Relaxed structures: B7N3P3As

Hydrostatic pressure was applied to B7N3P3As. The atoms and the lattice relaxed at each pressure.

B7N3P3As (Imm2), relaxed in HSE06 (VASP):
{"group": "Imm2", "cell": {"a": 2.958, "b": 2.965, "c": 29.297}, "sites": [["As", "2a", 0, 0, 0.257], ["B", "2b", 0, 0.5, 0.1344], ["B", "2b", 0, 0.5, 0.3014], ["B", "2b", 0, 0.5, 0.4402], ["B", "2b", 0, 0.5, 0.5542], ["B", "2b", 0, 0.5, 0.7134], ["B", "2b", 0, 0.5, 0.859], ["B", "2b", 0, 0.5, 0.9972], ["N", "2a", 0, 0, 0.5251], ["N", "2a", 0, 0, 0.83], ["N", "2a", 0, 0, 0.9693], ["P", "2a", 0, 0, 0.0949], ["P", "2a", 0, 0, 0.3996], ["P", "2a", 0, 0, 0.6743]]}

B7N3P3As (Imm2), at 4 GPa, relaxed in HSE06 (VASP):
{"group": "Imm2", "cell": {"a": 2.94, "b": 2.948, "c": 29.141}, "sites": [["As", "2b", 0, 0.5, 0.2571], ["B", "2a", 0, 0, 0.1344], ["B", "2a", 0, 0, 0.3016], ["B", "2a", 0, 0, 0.4403], ["B", "2a", 0, 0, 0.554], ["B", "2a", 0, 0, 0.7134], ["B", "2a", 0, 0, 0.8589], ["B", "2a", 0, 0, 0.9972], ["N", "2b", 0, 0.5, 0.525], ["N", "2b", 0, 0.5, 0.83], ["N", "2b", 0, 0.5, 0.9693], ["P", "2b", 0, 0.5, 0.0948], ["P", "2b", 0, 0.5, 0.3996], ["P", "2b", 0, 0.5, 0.6743]]}

B7N3P3As (Imm2), at 4 GPa, relaxed in PBEsol (Quantum ESPRESSO):
{"group": "Imm2", "cell": {"a": 2.944, "b": 2.952, "c": 29.179}, "sites": [["As", "2b", 0, 0.5, 0.2572], ["B", "2a", 0, 0, 0.1342], ["B", "2a", 0, 0, 0.302], ["B", "2a", 0, 0, 0.4405], ["B", "2a", 0, 0, 0.5537], ["B", "2a", 0, 0, 0.7133], ["B", "2a", 0, 0, 0.859], ["B", "2a", 0, 0, 0.9972], ["N", "2b", 0, 0.5, 0.5248], ["N", "2b", 0, 0.5, 0.8302], ["N", "2b", 0, 0.5, 0.9694], ["P", "2b", 0, 0.5, 0.0946], ["P", "2b", 0, 0.5, 0.3998], ["P", "2b", 0, 0.5, 0.6741]]}

B7N3P3As (Imm2), at 4 GPa, relaxed in r2SCAN (VASP):
{"group": "Imm2", "cell": {"a": 2.956, "b": 2.964, "c": 29.202}, "sites": [["As", "2b", 0, 0.5, 0.2569], ["B", "2a", 0, 0, 0.1345], ["B", "2a", 0, 0, 0.3012], ["B", "2a", 0, 0, 0.44], ["B", "2a", 0, 0, 0.5545], ["B", "2a", 0, 0, 0.7133], ["B", "2a", 0, 0, 0.8592], ["B", "2a", 0, 0, 0.9973], ["N", "2b", 0, 0.5, 0.5251], ["N", "2b", 0, 0.5, 0.8299], ["N", "2b", 0, 0.5, 0.9693], ["P", "2b", 0, 0.5, 0.095], ["P", "2b", 0, 0.5, 0.3996], ["P", "2b", 0, 0.5, 0.6743]]}

B7N3P3As (Imm2), at 8 GPa, relaxed in HSE06 (VASP):
{"group": "Imm2", "cell": {"a": 2.924, "b": 2.931, "c": 28.995}, "sites": [["As", "2b", 0, 0.5, 0.2571], ["B", "2a", 0, 0, 0.1343], ["B", "2a", 0, 0, 0.3017], ["B", "2a", 0, 0, 0.4404], ["B", "2a", 0, 0, 0.5539], ["B", "2a", 0, 0, 0.7134], ["B", "2a", 0, 0, 0.8589], ["B", "2a", 0, 0, 0.9972], ["N", "2b", 0, 0.5, 0.525], ["N", "2b", 0, 0.5, 0.83], ["N", "2b", 0, 0.5, 0.9693], ["P", "2b", 0, 0.5, 0.0948], ["P", "2b", 0, 0.5, 0.3997], ["P", "2b", 0, 0.5, 0.6742]]}

B7N3P3As (Imm2), at 8 GPa, relaxed in PBEsol (Quantum ESPRESSO):
{"group": "Imm2", "cell": {"a": 2.927, "b": 2.935, "c": 29.026}, "sites": [["As", "2a", 0, 0, 0.2573], ["B", "2b", 0, 0.5, 0.1341], ["B", "2b", 0, 0.5, 0.3022], ["B", "2b", 0, 0.5, 0.4406], ["B", "2b", 0, 0.5, 0.5536], ["B", "2b", 0, 0.5, 0.7133], ["B", "2b", 0, 0.5, 0.8589], ["B", "2b", 0, 0.5, 0.9972], ["N", "2a", 0, 0, 0.5248], ["N", "2a", 0, 0, 0.8302], ["N", "2a", 0, 0, 0.9694], ["P", "2a", 0, 0, 0.0945], ["P", "2a", 0, 0, 0.3998], ["P", "2a", 0, 0, 0.6741]]}

B7N3P3As (Imm2), at 8 GPa, relaxed in r2SCAN (VASP):
{"group": "Imm2", "cell": {"a": 2.94, "b": 2.947, "c": 29.048}, "sites": [["As", "2a", 0, 0, 0.257], ["B", "2b", 0, 0.5, 0.1344], ["B", "2b", 0, 0.5, 0.3013], ["B", "2b", 0, 0.5, 0.4401], ["B", "2b", 0, 0.5, 0.5543], ["B", "2b", 0, 0.5, 0.7133], ["B", "2b", 0, 0.5, 0.8591], ["B", "2b", 0, 0.5, 0.9973], ["N", "2a", 0, 0, 0.5251], ["N", "2a", 0, 0, 0.8299], ["N", "2a", 0, 0, 0.9693], ["P", "2a", 0, 0, 0.0949], ["P", "2a", 0, 0, 0.3996], ["P", "2a", 0, 0, 0.6742]]}

B7N3P3As (Imm2), at 12 GPa, relaxed in HSE06 (VASP):
{"group": "Imm2", "cell": {"a": 2.909, "b": 2.916, "c": 28.855}, "sites": [["As", "2a", 0, 0, 0.2571], ["B", "2b", 0, 0.5, 0.1343], ["B", "2b", 0, 0.5, 0.3019], ["B", "2b", 0, 0.5, 0.4405], ["B", "2b", 0, 0.5, 0.5538], ["B", "2b", 0, 0.5, 0.7134], ["B", "2b", 0, 0.5, 0.8588], ["B", "2b", 0, 0.5, 0.9972], ["N", "2a", 0, 0, 0.525], ["N", "2a", 0, 0, 0.8301], ["N", "2a", 0, 0, 0.9693], ["P", "2a", 0, 0, 0.0947], ["P", "2a", 0, 0, 0.3997], ["P", "2a", 0, 0, 0.6742]]}

B7N3P3As (Imm2), at 12 GPa, relaxed in PBEsol (Quantum ESPRESSO):
{"group": "Imm2", "cell": {"a": 2.911, "b": 2.919, "c": 28.882}, "sites": [["As", "2b", 0, 0.5, 0.2573], ["B", "2a", 0, 0, 0.1341], ["B", "2a", 0, 0, 0.3023], ["B", "2a", 0, 0, 0.4408], ["B", "2a", 0, 0, 0.5534], ["B", "2a", 0, 0, 0.7133], ["B", "2a", 0, 0, 0.8589], ["B", "2a", 0, 0, 0.9972], ["N", "2b", 0, 0.5, 0.5248], ["N", "2b", 0, 0.5, 0.8303], ["N", "2b", 0, 0.5, 0.9694], ["P", "2b", 0, 0.5, 0.0945], ["P", "2b", 0, 0.5, 0.3998], ["P", "2b", 0, 0.5, 0.6741]]}

B7N3P3As (Imm2), at 12 GPa, relaxed in r2SCAN (VASP):
{"group": "Imm2", "cell": {"a": 2.924, "b": 2.932, "c": 28.905}, "sites": [["As", "2a", 0, 0, 0.257], ["B", "2b", 0, 0.5, 0.1344], ["B", "2b", 0, 0.5, 0.3015], ["B", "2b", 0, 0.5, 0.4402], ["B", "2b", 0, 0.5, 0.5542], ["B", "2b", 0, 0.5, 0.7133], ["B", "2b", 0, 0.5, 0.8591], ["B", "2b", 0, 0.5, 0.9973], ["N", "2a", 0, 0, 0.525], ["N", "2a", 0, 0, 0.8299], ["N", "2a", 0, 0, 0.9694], ["P", "2a", 0, 0, 0.0949], ["P", "2a", 0, 0, 0.3997], ["P", "2a", 0, 0, 0.6742]]}
